Relaxed structures: Pt2Si

In Pt2Si, one Pt atom in 18 (11-fold site) was replaced by Sb or Pb. All runs used one cell of 27 atoms, in which the atoms and the lattice relaxed.

Sb substituting for Pt (11-fold site) in Pt2Si (P31m), 1 in 18, relaxed in PBEsol (VASP):
27
Lattice="3.2639 -5.5616 -3.6519 -6.5368 0 -3.6599 3.2639 5.5616 -3.6519" pbc="T T T"
Pt -1.099 -2.308 -7.322
Si 0.008 0 -7.342
Pt 2.487 0 -7.261
Si 6.405 0 -7.267
Pt -1.099 2.308 -7.322
Si -3.207 -1.897 -5.888
Si -3.207 1.897 -5.888
Pt -1.753 0 -5.655
Pt -2.37 -4.091 -5.508
Si 3.229 -1.885 -5.468
Pt 0.89 -1.5 -5.47
Pt 0.89 1.5 -5.47
Si 3.229 1.885 -5.468
Pt -2.37 4.091 -5.508
Pt 4.671 0 -5.393
Si -0.04 -3.632 -5.119
Si -0.04 3.632 -5.119
Pt -1.34 -2.079 -3.658
Sb -3.785 0 -3.712
Pt 2.467 0 -3.651
Pt -1.34 2.079 -3.658
Pt 1.988 -3.43 -3.62
Si -0.07 0 -3.641
Pt 1.988 3.43 -3.62
Pt 0.874 -1.501 -1.807
Pt 0.874 1.501 -1.807
Pt -1.857 0 -1.745

Sb substituting for Pt (11-fold site) in Pt2Si (P31m), 1 in 18, relaxed in r2SCAN (VASP):
27
Lattice="3.2823 -5.5477 -3.7305 -6.5484 0 -3.7163 3.2823 5.5477 -3.7305" pbc="T T T"
Si -0.004 0 -7.476
Pt -1.125 -2.255 -7.418
Pt 2.476 0 -7.429
Si 6.458 0 -7.4
Pt -1.125 2.255 -7.418
Si -3.213 -1.874 -6.059
Si -3.213 1.874 -6.059
Si 3.243 -1.896 -5.675
Pt -1.751 0 -5.699
Si 3.243 1.896 -5.675
Pt -2.399 -4.053 -5.576
Pt 0.911 -1.508 -5.578
Pt 0.911 1.508 -5.578
Pt -2.399 4.053 -5.576
Pt 4.659 0 -5.516
Si -0.049 -3.634 -5.246
Si -0.049 3.634 -5.246
Sb -3.75 0 -3.812
Pt 1.997 -3.441 -3.693
Pt -1.235 -2.099 -3.692
Si -0.03 0 -3.693
Pt 2.471 0 -3.728
Pt -1.235 2.099 -3.692
Pt 1.997 3.441 -3.693
Pt 0.917 -1.499 -1.8
Pt -1.872 0 -1.774
Pt 0.917 1.499 -1.8

Pb substituting for Pt (11-fold site) in Pt2Si (P31m), 1 in 18, relaxed in PBEsol (VASP):
27
Lattice="3.2559 -5.5894 -3.6579 -6.527 0 -3.6705 3.2559 5.5894 -3.6579" pbc="T T T"
Si 0.023 0 -7.363
Pt -1.131 -2.295 -7.349
Pt 2.491 0 -7.285
Si 6.382 0 -7.266
Pt -1.131 2.295 -7.349
Si -3.196 -1.906 -5.918
Si -3.196 1.906 -5.918
Pt -1.718 0 -5.687
Pt -2.369 -4.096 -5.507
Pt 0.897 -1.512 -5.487
Pt 0.897 1.512 -5.487
Pt -2.369 4.096 -5.507
Si 3.232 -1.888 -5.448
Pt 4.66 0 -5.399
Si 3.232 1.888 -5.448
Si -0.029 -3.647 -5.118
Si -0.029 3.647 -5.118
Pt -1.357 -2.082 -3.676
Pb -3.815 0 -3.717
Si -0.087 0 -3.658
Pt -1.357 2.082 -3.676
Pt 1.986 -3.443 -3.62
Pt 2.449 0 -3.639
Pt 1.986 3.443 -3.62
Pt 0.85 -1.525 -1.836
Pt 0.85 1.525 -1.836
Pt -1.811 0 -1.726

Pb substituting for Pt (11-fold site) in Pt2Si (P31m), 1 in 18, relaxed in r2SCAN (VASP):
27
Lattice="3.2656 -5.5823 -3.7347 -6.5353 0 -3.7377 3.2656 5.5823 -3.7347" pbc="T T T"
Pt -1.195 -2.21 -7.507
Si 0.001 0 -7.526
Pt 2.464 0 -7.461
Pt -1.195 2.21 -7.507
Si 6.408 0 -7.403
Si -3.206 -1.88 -6.047
Si -3.206 1.88 -6.047
Pt -1.717 0 -5.759
Pt -2.368 -4.058 -5.61
Si 3.233 -1.907 -5.563
Pt 0.902 -1.536 -5.626
Pt 4.627 0 -5.564
Pt 0.902 1.536 -5.626
Si 3.233 1.907 -5.563
Pt -2.368 4.058 -5.61
Si -0.022 -3.658 -5.169
Si -0.022 3.658 -5.169
Pb -3.805 0 -3.764
Pt 2.021 -3.44 -3.704
Pt -1.286 -2.083 -3.737
Si -0.058 0 -3.734
Pt 2.437 0 -3.732
Pt -1.286 2.083 -3.737
Pt 2.021 3.44 -3.704
Pt 0.889 -1.519 -1.864
Pt 0.889 1.519 -1.864
Pt -1.808 0 -1.753
